Relaxed structures from a DFT study of Be on Zr's site in ZrO2 (Pca21)

They can include metastable forms and reference structures, such as a clean host or a free molecule. Learned potentials proposed many of the starting structures, and made any amorphous part.

A periodic cell (BeO64Zr31, charge +2), relaxed in DD-RSH-CAM:
96
Lattice="10.5722 0 0 5.2861 -10.1442 0 5.2861 0 -10.1948" pbc="T T T"
Zr 10.697 -3.893 -10.165
Zr 15.956 -3.843 -10.182
Zr 8.023 -1.192 -10.17
Zr 13.403 -1.176 -10.185
Zr 13.365 -6.194 -10.141
Zr 18.478 -6.217 -10.043
O 20.163 -10.013 -9.162
O 14.79 -10.019 -8.94
O 14.614 -4.917 -8.882
O 9.286 -4.835 -8.882
O 12.114 -0.092 -8.929
O 11.957 -5.3 -8.845
O 17.244 -5.176 -8.85
O 6.874 -0.147 -8.839
O 16.69 -7.787 -8.537
O 13.962 -7.366 -8.516
O 8.841 -7.315 -8.474
O 11.323 -2.862 -8.441
O 6.033 -2.785 -8.449
O 8.69 -2.195 -8.392
O 13.962 -2.2 -8.428
Zr 13.252 -9.087 -7.699
Zr 18.379 -8.902 -7.681
Zr 5.194 -1.08 -7.739
Zr 15.671 -6.251 -7.592
Zr 7.734 -3.796 -7.616
Zr 13.042 -3.839 -7.623
Zr 10.47 -1.234 -7.613
Zr 10.288 -6.096 -7.487
O 11.594 -7.84 -7.251
O 9.156 -9.929 -6.465
O 14.463 -10.014 -6.377
O 11.803 -0.14 -6.387
O 6.405 -5.202 -6.324
O 11.735 -5.181 -6.269
O 9.064 -4.899 -6.334
O 14.373 -4.877 -6.33
O 6.532 -0.161 -6.341
O 12.38 -7.83 -6.055
O 17.715 -7.87 -5.989
O 15.021 -7.338 -5.924
O 12.461 -2.802 -5.897
O 4.555 -2.171 -5.895
O 9.846 -2.23 -5.862
O 7.188 -2.841 -5.846
O 9.742 -7.234 -5.74
Zr 10.668 -8.979 -5.127
Zr 16.026 -8.96 -5.126
Zr 5.433 -3.795 -5.084
Zr 8.075 -1.18 -5.083
Zr 13.405 -1.192 -5.142
Zr 8.027 -6.291 -5.019
Zr 13.415 -6.126 -5.002
Zr 10.726 -3.832 -4.992
O 9.364 -9.985 -3.859
O 14.663 -9.977 -3.866
O 9.387 -4.929 -3.781
O 14.704 -4.915 -3.794
O 12.016 -0.164 -3.826
O 6.72 -0.129 -3.837
O 6.727 -5.208 -3.746
O 12.077 -5.191 -3.741
O 6.072 -7.874 -3.466
O 11.336 -7.866 -3.417
O 3.367 -2.256 -3.369
O 8.621 -7.327 -3.27
O 14.016 -7.314 -3.333
O 11.333 -2.85 -3.272
O 6.026 -2.81 -3.319
O 8.667 -2.234 -3.349
Zr 13.035 -8.944 -2.59
Zr 5.22 -6.27 -2.583
Zr 10.401 -1.173 -2.569
Zr 7.696 -9.006 -2.543
Zr 10.376 -6.291 -2.54
Zr 13.073 -3.868 -2.459
Zr 7.76 -3.831 -2.497
Zr 5.082 -1.2 -2.542
O 14.356 -9.998 -1.355
O 9.011 -10.033 -1.284
O 6.405 -0.115 -1.287
O 3.798 -5.225 -1.227
O 6.431 -5.213 -1.224
O 11.673 -5.233 -1.206
O 9.072 -4.911 -1.23
O 1.054 -0.157 -1.213
O 4.468 -2.341 -0.853
O 12.561 -7.876 -0.814
O 6.938 -7.806 -0.849
O 9.728 -7.36 -0.82
O 7.153 -2.831 -0.753
O 9.797 -2.251 -0.83
O 5.503 -7.87 -0.747
O 1.894 -2.886 -0.733
Be 15.665 -9.495 -0.397
Zr 10.754 -8.926 -0.003

A periodic cell (BeO64Zr31, charge +1, net moment 1 μB), relaxed in DD-RSH-CAM:
96
Lattice="10.5722 0 0 5.2861 -10.1442 0 5.2861 0 -10.1948" pbc="T T T"
Zr 10.717 -3.888 -10.174
Zr 16.006 -3.824 -10.183
Zr 18.474 -6.197 -10.077
Zr 13.432 -6.115 -10.121
Be 10.789 -9.105 -9.179
O 12.048 -0.105 -8.951
O 14.671 -9.962 -8.94
O 20.018 -9.905 -8.914
O 11.992 -5.227 -8.878
O 17.251 -5.173 -8.861
O 9.332 -4.857 -8.91
O 14.633 -4.886 -8.915
O 6.687 -0.058 -8.933
O 16.607 -7.844 -8.465
O 8.677 -7.256 -8.464
O 11.283 -2.829 -8.452
O 13.916 -7.26 -8.394
O 6.001 -2.815 -8.406
O 8.621 -2.161 -8.395
O 13.926 -2.188 -8.402
O 11.234 -7.97 -8.17
Zr 18.362 -8.938 -7.671
Zr 10.39 -1.178 -7.659
Zr 13.06 -8.925 -7.61
Zr 10.367 -6.217 -7.587
Zr 15.673 -6.249 -7.591
Zr 7.763 -3.807 -7.609
Zr 13.016 -3.836 -7.605
Zr 5.105 -1.182 -7.643
O 9.101 -9.968 -6.366
O 14.409 -9.967 -6.386
O 9.071 -4.916 -6.354
O 14.351 -4.904 -6.364
O 6.476 -0.154 -6.367
O 11.746 -0.131 -6.433
O 6.431 -5.198 -6.347
O 11.712 -5.201 -6.32
O 7.181 -7.898 -5.907
O 7.175 -2.823 -5.852
O 12.446 -2.828 -5.871
O 4.53 -2.213 -5.882
O 9.826 -2.228 -5.898
O 12.513 -7.932 -5.784
O 9.817 -7.274 -5.831
O 15.123 -7.268 -5.84
Zr 16.014 -8.96 -5.122
Zr 10.74 -8.943 -5.107
Zr 8.082 -6.286 -5.074
Zr 13.35 -6.248 -5.054
Zr 5.434 -3.838 -5.11
Zr 8.099 -1.171 -5.096
Zr 13.37 -1.194 -5.126
Zr 10.707 -3.844 -5.029
O 14.676 -9.981 -3.864
O 12.019 -0.134 -3.932
O 9.362 -9.987 -3.827
O 6.725 -5.224 -3.81
O 12.041 -5.222 -3.771
O 9.378 -4.938 -3.804
O 14.678 -4.881 -3.828
O 6.725 -0.171 -3.827
O 8.682 -2.262 -3.374
O 6.048 -7.929 -3.296
O 11.286 -7.918 -3.308
O 8.637 -7.316 -3.291
O 14.013 -7.292 -3.268
O 6.011 -2.854 -3.309
O 11.314 -2.854 -3.264
O 3.358 -2.232 -3.336
Zr 5.188 -6.198 -2.686
Zr 7.777 -9.084 -2.636
Zr 13.051 -8.967 -2.567
Zr 10.377 -6.284 -2.537
Zr 13.04 -3.865 -2.503
Zr 7.774 -3.834 -2.549
Zr 5.116 -1.197 -2.541
Zr 10.407 -1.128 -2.488
O 14.268 -10.113 -1.401
O 1.393 -0.359 -1.434
O 9.142 -9.944 -1.272
O 3.848 -5.225 -1.254
O 9.107 -4.858 -1.254
O 6.418 -0.141 -1.273
O 6.465 -5.311 -1.234
O 11.695 -5.243 -1.223
O 12.56 -7.894 -0.777
O 9.733 -7.291 -0.751
O 7.181 -2.846 -0.781
O 4.497 -2.288 -0.819
O 9.847 -2.201 -0.756
O 1.956 -2.944 -0.692
O 7.061 -7.991 -0.621
O 5.775 -8.114 -0.44
Zr 10.729 -8.946 -0.003
Zr 8.092 -1.158 -0.016
Zr 2.753 -1.132 -0.03

A periodic cell (BeO64Zr31), relaxed in DD-RSH-CAM:
96
Lattice="10.5722 0 0 5.2861 -10.1442 0 5.2861 0 -10.1948" pbc="T T T"
Zr 10.708 -3.876 -10.165
Zr 15.993 -3.84 -10.167
Zr 13.363 -6.183 -10.14
Zr 18.476 -6.205 -10.069
Be 10.782 -8.96 -9.347
O 20.022 -9.864 -8.957
O 12.041 -0.109 -8.956
O 6.692 -0.025 -8.976
O 14.672 -9.969 -8.944
O 11.994 -5.219 -8.871
O 9.336 -4.854 -8.897
O 14.632 -4.887 -8.891
O 17.252 -5.173 -8.85
O 16.608 -7.841 -8.476
O 8.675 -7.246 -8.451
O 13.913 -7.271 -8.405
O 6.012 -2.788 -8.415
O 11.293 -2.826 -8.442
O 8.626 -2.166 -8.386
O 13.934 -2.17 -8.403
O 11.249 -7.96 -8.166
Zr 18.367 -8.935 -7.69
Zr 10.392 -1.176 -7.658
Zr 5.114 -1.131 -7.685
Zr 13.043 -8.928 -7.623
Zr 10.376 -6.223 -7.586
Zr 15.667 -6.25 -7.596
Zr 7.76 -3.813 -7.596
Zr 13.033 -3.838 -7.604
O 9.113 -9.965 -6.387
O 14.412 -9.982 -6.395
O 6.479 -0.156 -6.384
O 11.76 -0.14 -6.437
O 6.41 -5.193 -6.333
O 11.715 -5.199 -6.32
O 9.061 -4.925 -6.344
O 14.349 -4.905 -6.337
O 17.764 -7.894 -5.94
O 15.115 -7.287 -5.865
O 12.459 -2.828 -5.867
O 4.543 -2.209 -5.895
O 9.836 -2.236 -5.897
O 12.516 -7.936 -5.768
O 9.828 -7.278 -5.818
O 7.182 -2.835 -5.842
Zr 16.027 -8.968 -5.142
Zr 10.742 -8.944 -5.1
Zr 8.075 -6.296 -5.061
Zr 5.42 -3.84 -5.082
Zr 8.103 -1.178 -5.098
Zr 13.386 -1.192 -5.121
Zr 13.375 -6.263 -5.032
Zr 10.718 -3.852 -5.026
O 14.687 -9.989 -3.878
O 12.02 -0.137 -3.92
O 9.373 -10.004 -3.831
O 6.742 -5.238 -3.778
O 12.062 -5.231 -3.762
O 9.395 -4.941 -3.799
O 14.715 -4.929 -3.789
O 6.736 -0.174 -3.833
O 6.068 -7.916 -3.399
O 3.372 -2.263 -3.352
O 8.685 -2.274 -3.386
O 11.294 -7.922 -3.303
O 8.654 -7.329 -3.303
O 14.025 -7.314 -3.251
O 11.32 -2.867 -3.265
O 6.018 -2.845 -3.309
Zr 7.729 -9.054 -2.578
Zr 13.059 -8.976 -2.564
Zr 5.217 -6.271 -2.603
Zr 10.369 -6.293 -2.531
Zr 13.055 -3.881 -2.484
Zr 7.771 -3.844 -2.534
Zr 5.11 -1.194 -2.545
Zr 10.405 -1.148 -2.501
O 1.389 -0.396 -1.433
O 8.965 -0.015 -1.427
O 9.136 -9.953 -1.267
O 6.408 -0.131 -1.282
O 3.82 -5.22 -1.237
O 6.442 -5.235 -1.229
O 11.68 -5.249 -1.218
O 9.076 -4.894 -1.243
O 7.068 -7.878 -0.798
O 12.574 -7.905 -0.769
O 9.751 -7.301 -0.756
O 7.177 -2.822 -0.779
O 4.497 -2.29 -0.824
O 9.845 -2.226 -0.761
O 1.954 -2.955 -0.687
O 5.641 -7.962 -0.58
Zr 10.72 -8.944 -0.008
Zr 8.09 -1.159 -0.019
Zr 2.744 -1.139 -0.031

A periodic cell (BeO64Zr31, charge -1, net moment 1 μB), relaxed in DD-RSH-CAM:
96
Lattice="10.5722 0 0 5.2861 -10.1442 0 5.2861 0 -10.1948" pbc="T T T"
Zr 16.067 -3.874 -10.169
Zr 13.402 -6.137 -10.101
Zr 10.726 -3.858 -10.149
Be 9.963 -8.283 -9.365
O 14.642 -9.976 -8.954
O 19.921 -9.821 -8.974
O 11.991 -0.169 -8.952
O 17.353 -5.256 -8.874
O 9.418 -4.933 -8.886
O 14.702 -4.901 -8.887
O 12.067 -5.171 -8.837
O 6.792 -0.283 -8.826
O 8.748 -7.387 -8.489
O 11.226 -7.895 -8.404
O 16.593 -7.912 -8.424
O 13.935 -7.277 -8.387
O 6.015 -2.864 -8.394
O 11.332 -2.823 -8.408
O 8.696 -2.268 -8.43
O 13.963 -2.152 -8.402
Zr 12.976 -8.958 -7.694
Zr 18.303 -9.006 -7.662
Zr 10.363 -1.188 -7.669
Zr 5.156 -1.106 -7.73
Zr 15.701 -6.281 -7.601
Zr 10.454 -6.205 -7.566
Zr 7.762 -3.863 -7.618
Zr 13.081 -3.812 -7.584
O 9.111 -9.991 -6.397
O 14.368 -9.988 -6.412
O 11.74 -0.153 -6.43
O 6.431 -0.118 -6.355
O 6.435 -5.225 -6.33
O 11.74 -5.181 -6.311
O 9.082 -4.925 -6.34
O 14.378 -4.922 -6.332
O 7.192 -7.914 -5.896
O 12.472 -7.892 -5.875
O 9.839 -7.288 -5.868
O 7.199 -2.846 -5.852
O 4.563 -2.246 -5.898
O 9.849 -2.224 -5.885
O 15.133 -7.301 -5.839
O 12.482 -2.835 -5.845
Zr 16.018 -8.98 -5.114
Zr 10.735 -8.924 -5.088
Zr 8.084 -6.289 -5.054
Zr 5.437 -3.883 -5.056
Zr 8.103 -1.196 -5.096
Zr 13.426 -1.21 -5.124
Zr 13.395 -6.274 -5.044
Zr 10.721 -3.842 -5.023
O 14.702 -10.005 -3.867
O 12.044 -0.161 -3.928
O 9.394 -10.019 -3.838
O 6.785 -5.245 -3.768
O 12.066 -5.229 -3.789
O 9.42 -4.954 -3.795
O 14.723 -4.97 -3.773
O 6.759 -0.173 -3.819
O 8.705 -7.36 -3.364
O 8.691 -2.291 -3.381
O 6.045 -7.961 -3.291
O 11.313 -7.922 -3.328
O 13.971 -7.326 -3.268
O 6.034 -2.858 -3.303
O 11.317 -2.859 -3.272
O 3.397 -2.259 -3.346
Zr 7.784 -9.073 -2.613
Zr 13.059 -8.991 -2.532
Zr 10.409 -6.29 -2.534
Zr 7.784 -3.874 -2.537
Zr 13.073 -3.888 -2.515
Zr 5.137 -1.209 -2.536
Zr 10.435 -1.151 -2.475
Zr 5.133 -6.374 -2.418
O 1.389 -0.336 -1.415
O 8.974 -0.035 -1.423
O 9.173 -9.97 -1.294
O 3.831 -4.962 -1.251
O 6.434 -0.161 -1.275
O 6.469 -5.258 -1.189
O 11.749 -5.269 -1.249
O 9.127 -4.892 -1.245
O 7.479 -7.887 -0.83
O 12.447 -7.927 -0.781
O 9.771 -7.303 -0.759
O 7.199 -2.845 -0.772
O 4.55 -2.246 -0.791
O 1.955 -2.925 -0.716
O 9.875 -2.237 -0.73
O 4.567 -7.366 -0.592
Zr 10.717 -8.972 -0.011
Zr 13.387 -6.28 0
Zr 8.104 -1.172 -0.013
Zr 2.753 -1.145 -0.03

A periodic cell (BeO64Zr31, charge -2), relaxed in DD-RSH-CAM:
96
Lattice="10.5722 0 0 5.2861 -10.1442 0 5.2861 0 -10.1948" pbc="T T T"
Zr 15.993 -8.967 -10.187
Zr 13.419 -6.237 -10.152
Zr 10.735 -3.863 -10.171
Zr 16.045 -3.892 -10.157
Zr 13.392 -1.173 -10.158
Be 11.087 -7.91 -10.093
Zr 18.703 -6.314 -10.15
O 14.63 -9.988 -8.928
O 17.347 -5.255 -8.895
O 12.073 -5.195 -8.905
O 14.717 -4.964 -8.897
O 9.422 -4.926 -8.891
O 11.947 -0.191 -8.943
O 19.799 -10.056 -8.841
O 6.772 -0.275 -8.812
O 11.321 -7.823 -8.554
O 16.591 -7.943 -8.408
O 13.968 -7.325 -8.412
O 6.013 -2.878 -8.388
O 11.309 -2.848 -8.402
O 8.679 -2.264 -8.403
O 13.971 -2.309 -8.425
O 8.64 -7.276 -8.344
Zr 12.999 -8.986 -7.682
Zr 18.358 -9.008 -7.68
Zr 10.379 -1.197 -7.663
Zr 5.112 -1.141 -7.697
Zr 10.403 -6.268 -7.606
Zr 15.712 -6.302 -7.611
Zr 7.761 -3.88 -7.626
Zr 13.058 -3.88 -7.604
O 14.378 -9.995 -6.398
O 11.757 -0.17 -6.402
O 9.115 -9.977 -6.323
O 6.438 -5.231 -6.342
O 11.719 -5.217 -6.341
O 9.081 -4.926 -6.339
O 14.372 -4.942 -6.344
O 6.434 -0.131 -6.347
O 7.193 -7.925 -5.86
O 12.456 -7.901 -5.904
O 7.193 -2.847 -5.853
O 4.549 -2.234 -5.864
O 9.846 -2.226 -5.87
O 9.844 -7.304 -5.845
O 15.12 -7.309 -5.838
O 12.481 -2.852 -5.838
Zr 10.719 -8.964 -5.063
Zr 16.036 -8.976 -5.105
Zr 8.081 -6.295 -5.061
Zr 13.371 -6.287 -5.064
Zr 5.435 -3.873 -5.077
Zr 8.101 -1.197 -5.088
Zr 13.39 -1.199 -5.077
Zr 10.723 -3.862 -5.048
O 14.695 -9.996 -3.853
O 12.041 -0.12 -3.87
O 9.398 -10.018 -3.792
O 6.766 -5.226 -3.798
O 12.049 -5.231 -3.803
O 9.412 -4.946 -3.802
O 14.695 -4.935 -3.799
O 6.761 -0.165 -3.814
O 8.668 -2.272 -3.369
O 6.013 -7.919 -3.314
O 11.308 -7.922 -3.317
O 8.659 -7.325 -3.294
O 13.949 -7.304 -3.274
O 11.298 -2.852 -3.283
O 6.01 -2.848 -3.31
O 3.365 -2.243 -3.308
Zr 7.704 -8.989 -2.486
Zr 13.067 -8.988 -2.52
Zr 5.137 -6.281 -2.499
Zr 10.411 -6.282 -2.531
Zr 7.77 -3.867 -2.524
Zr 13.048 -3.891 -2.506
Zr 5.114 -1.203 -2.515
Zr 10.414 -1.16 -2.466
O 1.345 -0.339 -1.369
O 8.972 -0.032 -1.393
O 11.747 -5.26 -1.26
O 6.465 -5.204 -1.256
O 3.819 -4.929 -1.253
O 9.112 -4.912 -1.255
O 6.409 -0.133 -1.279
O 9.126 -9.94 -1.246
O 9.841 -7.288 -0.757
O 7.18 -2.832 -0.777
O 4.538 -2.221 -0.764
O 7.147 -7.866 -0.737
O 12.511 -7.948 -0.741
O 4.638 -7.238 -0.665
O 1.936 -2.922 -0.709
O 9.858 -2.262 -0.744
Zr 2.734 -1.157 -0.003

A periodic cell (BeO64Zr31, charge -1, net moment 1 μB), relaxed in DD-RSH-CAM:
96
Lattice="10.5722 0 0 5.2861 -10.1442 0 5.2861 0 -10.1948" pbc="T T T"
Zr 15.999 -8.97 -10.18
Zr 18.697 -6.322 -10.156
Zr 13.42 -6.227 -10.156
Zr 10.716 -3.882 -10.175
Zr 16.051 -3.916 -10.191
Be 11.101 -7.888 -10.113
O 19.858 -10.107 -8.854
O 14.648 -9.996 -8.918
O 17.34 -5.272 -8.904
O 12.064 -5.192 -8.905
O 9.421 -4.948 -8.885
O 14.689 -4.907 -8.892
O 12.005 -0.152 -8.926
O 6.788 -0.301 -8.779
O 11.307 -7.844 -8.574
O 16.57 -7.929 -8.389
O 8.646 -7.315 -8.357
O 13.956 -7.304 -8.412
O 6.009 -2.92 -8.385
O 11.333 -2.822 -8.431
O 8.69 -2.285 -8.412
O 13.958 -2.151 -8.368
Zr 13.009 -8.978 -7.677
Zr 18.288 -8.946 -7.604
Zr 10.418 -6.279 -7.603
Zr 15.69 -6.274 -7.611
Zr 7.778 -3.904 -7.629
Zr 13.045 -3.85 -7.611
Zr 5.227 -1.242 -7.611
Zr 10.378 -1.199 -7.65
O 14.364 -9.991 -6.38
O 11.728 -5.19 -6.361
O 11.725 -0.156 -6.381
O 9.101 -9.984 -6.35
O 6.446 -5.235 -6.345
O 9.087 -4.932 -6.338
O 14.369 -4.924 -6.348
O 6.446 -0.125 -6.313
O 7.177 -7.921 -5.853
O 12.433 -7.879 -5.932
O 9.834 -7.307 -5.852
O 7.176 -2.827 -5.889
O 12.478 -2.834 -5.853
O 9.84 -2.23 -5.873
O 15.11 -7.299 -5.841
O 4.563 -2.235 -5.844
Zr 10.712 -8.961 -5.053
Zr 16.004 -8.972 -5.081
Zr 8.087 -6.287 -5.056
Zr 13.371 -6.283 -5.069
Zr 5.441 -3.892 -5.068
Zr 8.097 -1.205 -5.074
Zr 13.377 -1.181 -5.082
Zr 10.724 -3.857 -5.045
O 12.034 -0.123 -3.861
O 9.388 -10.016 -3.802
O 14.688 -10.005 -3.829
O 6.761 -5.231 -3.804
O 12.045 -5.229 -3.815
O 9.402 -4.949 -3.806
O 14.691 -4.939 -3.796
O 6.753 -0.171 -3.8
O 8.668 -2.281 -3.364
O 6.009 -7.924 -3.308
O 11.309 -7.926 -3.317
O 8.66 -7.33 -3.3
O 13.946 -7.319 -3.288
O 6.018 -2.857 -3.314
O 11.299 -2.857 -3.279
O 3.366 -2.243 -3.315
Zr 7.703 -8.995 -2.482
Zr 13.064 -8.997 -2.52
Zr 5.131 -6.291 -2.501
Zr 10.408 -6.292 -2.533
Zr 7.775 -3.887 -2.541
Zr 13.053 -3.89 -2.514
Zr 5.107 -1.211 -2.526
Zr 10.423 -1.169 -2.449
O 1.344 -0.337 -1.35
O 8.97 -0.034 -1.366
O 11.758 -5.272 -1.274
O 6.462 -5.215 -1.259
O 9.12 -4.919 -1.262
O 6.412 -0.167 -1.26
O 9.134 -9.942 -1.247
O 3.82 -4.933 -1.247
O 7.176 -2.861 -0.786
O 4.534 -2.236 -0.775
O 12.503 -7.957 -0.746
O 7.152 -7.854 -0.745
O 4.63 -7.251 -0.675
O 9.848 -7.286 -0.747
O 1.926 -2.923 -0.712
O 9.834 -2.282 -0.742
Zr 2.75 -1.164 -0.003
Zr 8.046 -1.223 -0.031
